Crystal record: PbAl2S4 (Ama2)

This crystal was built from PbAl2O4 (Ama2) by replacing O by S.

Structure relaxed by PBE in the program Quantum ESPRESSO. Also run on that structure: the hybrid HSE06@PBE (GPAW). Relaxed separately: the machine-learned potential SevenNet-l3i5.

Computing times, on virtual CPUs of a shared server
Method | k-points | One run
PBE (Quantum ESPRESSO) | 2×5×5 | 4.9 min on 8 CPUs
r2SCAN (VASP) | 2×5×5 | not given
HSE06@PBE (GPAW) | 1×3×3 | not given
SevenNet-l3i5 | n/a | under 1 s on 1 CPU
One run is the wall time to compute the 14-atom cell from scratch, at fixed geometry with those k-points, plus any analysis of its bands, orbitals and charges, which differs between methods.

The HSE06@PBE k-mesh misses a band edge, which was reached by a step of 0.18 eV along the PBE bands. Spin-orbit coupling is left out of the properties listed below, though the crystal holds Pb. The formation energy's elemental references include the S8 molecule.

Method | Band gap (eV) | Formation energy (eV/atom) | Volume per atom (Å³)
PBE | 2.60 | −0.924 | 26.18
HSE06@PBE | 3.55 | n/a | n/a
SevenNet-l3i5 | n/a | −0.928 | 25.96

In PBE the gap is indirect; the valence edge is mainly S p; the conduction edge is mainly Pb p. Local-orbital LDA in the program SIESTA disagrees on the volume per atom, giving 24.04 Å³.

At 0 K, SevenNet-l3i5 finds it unstable, with imaginary vibration at the zone centre (down to 40i cm⁻¹).

data_PbAl2S4
_symmetry_space_group_name_H-M 'Ama2'
_symmetry_Int_Tables_number 40
_cell_length_a 10.51
_cell_length_b 11.056
_cell_length_c 6.309
_cell_angle_alpha 90
_cell_angle_beta 90
_cell_angle_gamma 90
loop_
_atom_site_label
_atom_site_fract_x
_atom_site_fract_y
_atom_site_fract_z
S1 0.75 0.2199 0.3253
S2 0 0 0.3075
S3 0.0559 0.331 0.325
Al1 0.5553 0.1756 0.4698
Pb1 0.75 0.0284 0.0427

Al has 4 S at 2.24 to 2.29 Å; Pb has 5 S at 2.77 to 3.13 Å.